Relaxed structures: Nb4Mo3Fe

In Nb4Mo3Fe, a fraction x of the Fe atoms was replaced by Ni. Every composition used one cell of 16 atoms with 2 of these sites, and the atoms and the lattice relaxed.

Nb4Mo3Fe (Pmmm), spin-polarized, relaxed in PBEsol (VASP):
{"group": "Pmmm", "cell": {"a": 3.164, "b": 4.467, "c": 8.889}, "sites": [["Fe", "1h", 0.5, 0.5, 0.5], ["Mo", "1f", 0.5, 0.5, 0], ["Mo", "2s", 0.5, 0, 0.2565], ["Nb", "1a", 0, 0, 0], ["Nb", "1c", 0, 0, 0.5], ["Nb", "2r", 0, 0.5, 0.2578]]}

Nb4Mo3Ni (Pmmm), relaxed in PBEsol (VASP):
{"group": "Pmmm", "cell": {"a": 3.201, "b": 4.46, "c": 8.85}, "sites": [["Mo", "1f", 0.5, 0.5, 0], ["Mo", "2s", 0.5, 0, 0.2586], ["Nb", "1a", 0, 0, 0], ["Nb", "1c", 0, 0, 0.5], ["Nb", "2r", 0, 0.5, 0.2539], ["Ni", "1h", 0.5, 0.5, 0.5]]}
